Relaxed structures: Cs2AgBiCl6

Biaxial strain was applied to Cs2AgBiCl6 in the (001) plane. Positive strain is tensile. The atoms and the rest of the lattice relaxed, so that the only stress is the imposed one.

Cs2AgBiCl6 (Fm-3m), relaxed in HSE06 (VASP):
{"group": "Fm-3m", "cell": {"a": 10.891}, "sites": [["Ag", "4b", 0, 0, 0.5], ["Bi", "4a", 0, 0, 0], ["Cl", "24e", 0, 0, 0.2483], ["Cs", "8c", 0.25, 0.25, 0.25]]}

Cs2AgBiCl6 (Fm-3m), relaxed in vdW-DF-C09 (SIESTA):
{"group": "Fm-3m", "cell": {"a": 10.724}, "sites": [["Ag", "4b", 0, 0, 0.5], ["Bi", "4a", 0, 0, 0], ["Cl", "24e", 0, 0, 0.253], ["Cs", "8c", 0.25, 0.25, 0.25]]}

Cs2AgBiCl6 (Fm-3m), -0.75% biaxial strain in the (001) plane, relaxed in HSE06 (VASP):
{"group": "I4/mmm", "cell": {"a": 7.645, "c": 10.974}, "sites": [["Ag", "2b", 0, 0, 0.5], ["Bi", "2a", 0, 0, 0], ["Cl", "4e", 0, 0, 0.2465], ["Cl", "8h", 0.2495, 0.2495, 0], ["Cs", "4d", 0, 0.5, 0.25]]}

Cs2AgBiCl6 (Fm-3m), -0.75% biaxial strain in the (001) plane, relaxed in PBEsol (VASP):
{"group": "I4/mmm", "cell": {"a": 7.49, "c": 10.744}, "sites": [["Ag", "2b", 0, 0, 0.5], ["Bi", "2a", 0, 0, 0], ["Cl", "4e", 0, 0, 0.2511], ["Cl", "8h", 0.2464, 0.2464, 0.5], ["Cs", "4d", 0, 0.5, 0.25]]}

Cs2AgBiCl6 (Fm-3m), -0.75% biaxial strain in the (001) plane, relaxed in r2SCAN (VASP):
{"group": "I4/mmm", "cell": {"a": 7.581, "c": 10.877}, "sites": [["Ag", "2b", 0, 0, 0.5], ["Bi", "2a", 0, 0, 0], ["Cl", "4e", 0, 0, 0.2492], ["Cl", "8h", 0.2482, 0.2482, 0.5], ["Cs", "4d", 0, 0.5, 0.25]]}

Cs2AgBiCl6 (Fm-3m), -1.5% biaxial strain in the (001) plane, relaxed in HSE06 (VASP):
{"group": "I4/mmm", "cell": {"a": 7.587, "c": 11.06}, "sites": [["Ag", "2b", 0, 0, 0.5], ["Bi", "2a", 0, 0, 0], ["Cl", "4e", 0, 0, 0.2447], ["Cl", "8h", 0.2493, 0.2493, 0.5], ["Cs", "4d", 0, 0.5, 0.25]]}

Cs2AgBiCl6 (Fm-3m), -1.5% biaxial strain in the (001) plane, relaxed in PBEsol (VASP):
{"group": "I4/mmm", "cell": {"a": 7.434, "c": 10.817}, "sites": [["Ag", "2b", 0, 0, 0.5], ["Bi", "2a", 0, 0, 0], ["Cl", "4e", 0, 0, 0.2496], ["Cl", "8h", 0.2454, 0.2454, 0.5], ["Cs", "4d", 0, 0.5, 0.25]]}

Cs2AgBiCl6 (Fm-3m), -1.5% biaxial strain in the (001) plane, relaxed in r2SCAN (VASP):
{"group": "I4/mmm", "cell": {"a": 7.524, "c": 10.947}, "sites": [["Ag", "2b", 0, 0, 0.5], ["Bi", "2a", 0, 0, 0], ["Cl", "4e", 0, 0, 0.2478], ["Cl", "8h", 0.2473, 0.2473, 0.5], ["Cs", "4d", 0, 0.5, 0.25]]}

Cs2AgBiCl6 (Fm-3m), -1.5% biaxial strain in the (001) plane, relaxed in vdW-DF-C09 (SIESTA):
{"group": "I4/mmm", "cell": {"a": 7.469, "c": 10.83}, "sites": [["Ag", "2b", 0, 0, 0.5], ["Bi", "2a", 0, 0, 0], ["Cl", "4e", 0, 0, 0.251], ["Cl", "8h", 0.2452, 0.2452, 0.5], ["Cs", "4d", 0, 0.5, 0.25]]}

Cs2AgBiCl6 (Fm-3m), -2.25% biaxial strain in the (001) plane, relaxed in HSE06 (VASP):
{"group": "I4/mmm", "cell": {"a": 7.529, "c": 11.148}, "sites": [["Ag", "2b", 0, 0, 0.5], ["Bi", "2a", 0, 0, 0], ["Cl", "4e", 0, 0, 0.2429], ["Cl", "8h", 0.2482, 0.2482, 0.5], ["Cs", "4d", 0, 0.5, 0.25]]}

Cs2AgBiCl6 (Fm-3m), -2.25% biaxial strain in the (001) plane, relaxed in PBEsol (VASP):
{"group": "I4/mmm", "cell": {"a": 7.377, "c": 10.89}, "sites": [["Ag", "2b", 0, 0, 0.5], ["Bi", "2a", 0, 0, 0], ["Cl", "4e", 0, 0, 0.2482], ["Cl", "8h", 0.2446, 0.2446, 0.5], ["Cs", "4d", 0, 0.5, 0.25]]}

Cs2AgBiCl6 (Fm-3m), -2.25% biaxial strain in the (001) plane, relaxed in r2SCAN (VASP):
{"group": "I4/mmm", "cell": {"a": 7.466, "c": 11.02}, "sites": [["Ag", "2b", 0, 0, 0.5], ["Bi", "2a", 0, 0, 0], ["Cl", "4e", 0, 0, 0.2464], ["Cl", "8h", 0.2464, 0.2464, 0.5], ["Cs", "4d", 0, 0.5, 0.25]]}

Cs2AgBiCl6 (Fm-3m), -2.25% biaxial strain in the (001) plane, relaxed in vdW-DF-C09 (SIESTA):
{"group": "I4/mmm", "cell": {"a": 7.412, "c": 10.883}, "sites": [["Ag", "2b", 0, 0, 0.5], ["Bi", "2a", 0, 0, 0], ["Cl", "4e", 0, 0, 0.25], ["Cl", "8h", 0.2445, 0.2445, 0.5], ["Cs", "4d", 0, 0.5, 0.25]]}

Cs2AgBiCl6 (Fm-3m), -2.25% biaxial strain in the (001) plane, other dimensions held, relaxed in HSE06 (VASP):
{"group": "I4/mmm", "cell": {"a": 7.529, "c": 10.893}, "sites": [["Ag", "2b", 0, 0, 0.5], ["Bi", "2a", 0, 0, 0], ["Cl", "4e", 0, 0, 0.2471], ["Cl", "8h", 0.2487, 0.2487, 0.5], ["Cs", "4d", 0, 0.5, 0.25]]}

Cs2AgBiCl6 (Fm-3m), -2.25% biaxial strain in the (001) plane, other dimensions held, relaxed in PBEsol (VASP):
{"group": "I4/mmm", "cell": {"a": 7.377, "c": 10.673}, "sites": [["Ag", "2b", 0, 0, 0.5], ["Bi", "2a", 0, 0, 0], ["Cl", "4e", 0, 0, 0.2514], ["Cl", "8h", 0.2451, 0.2451, 0.5], ["Cs", "4d", 0, 0.5, 0.25]]}

Cs2AgBiCl6 (Fm-3m), -2.25% biaxial strain in the (001) plane, other dimensions held, relaxed in r2SCAN (VASP):
{"group": "I4/mmm", "cell": {"a": 7.466, "c": 10.802}, "sites": [["Ag", "2b", 0, 0, 0.5], ["Bi", "2a", 0, 0, 0], ["Cl", "4e", 0, 0, 0.2496], ["Cl", "8h", 0.2468, 0.2468, 0.5], ["Cs", "4d", 0, 0.5, 0.25]]}

Cs2AgBiCl6 (Fm-3m), -2.25% biaxial strain in the (001) plane, other dimensions held, relaxed in vdW-DF-C09 (SIESTA):
{"group": "I4/mmm", "cell": {"a": 7.412, "c": 10.724}, "sites": [["Ag", "2b", 0, 0, 0.5], ["Bi", "2a", 0, 0, 0], ["Cl", "4e", 0, 0, 0.2521], ["Cl", "8h", 0.2448, 0.2448, 0.5], ["Cs", "4d", 0, 0.5, 0.25]]}
